Relaxed structures: RbLaTi2O6

In RbLaTi2O6, every Ti atom was replaced by Zr, Sn or Hf. Each began in the structure of RbLaTi2O6, and the atoms and the lattice relaxed within its symmetry.

RbLaSn2O6 (P4/mmm), unstable to distortion according to a learned potential, relaxed in PBE (VASP):
{"group": "P4/mmm", "cell": {"a": 4.122, "c": 8.283}, "sites": [["La", "1a", 0, 0, 0], ["O", "1c", 0.5, 0.5, 0], ["O", "1d", 0.5, 0.5, 0.5], ["O", "4i", 0, 0.5, 0.2136], ["Rb", "1b", 0, 0, 0.5], ["Sn", "2h", 0.5, 0.5, 0.2525]]}

RbLaHf2O6 (P4/mmm), unstable to distortion according to a learned potential, relaxed in PBE (VASP):
{"group": "P4/mmm", "cell": {"a": 4.132, "c": 8.307}, "sites": [["Hf", "2h", 0.5, 0.5, 0.2509], ["La", "1a", 0, 0, 0], ["O", "1c", 0.5, 0.5, 0], ["O", "1d", 0.5, 0.5, 0.5], ["O", "4i", 0, 0.5, 0.2167], ["Rb", "1b", 0, 0, 0.5]]}

RbLaSn2O6 (P4/mmm), held on the lattice of RbLaTi2O6, relaxed in PBE (VASP):
{"group": "P4/mmm", "cell": {"a": 3.968, "c": 7.899}, "sites": [["La", "1a", 0, 0, 0], ["O", "1c", 0.5, 0.5, 0], ["O", "1d", 0.5, 0.5, 0.5], ["O", "4i", 0, 0.5, 0.2177], ["Rb", "1b", 0, 0, 0.5], ["Sn", "2h", 0.5, 0.5, 0.2543]]}
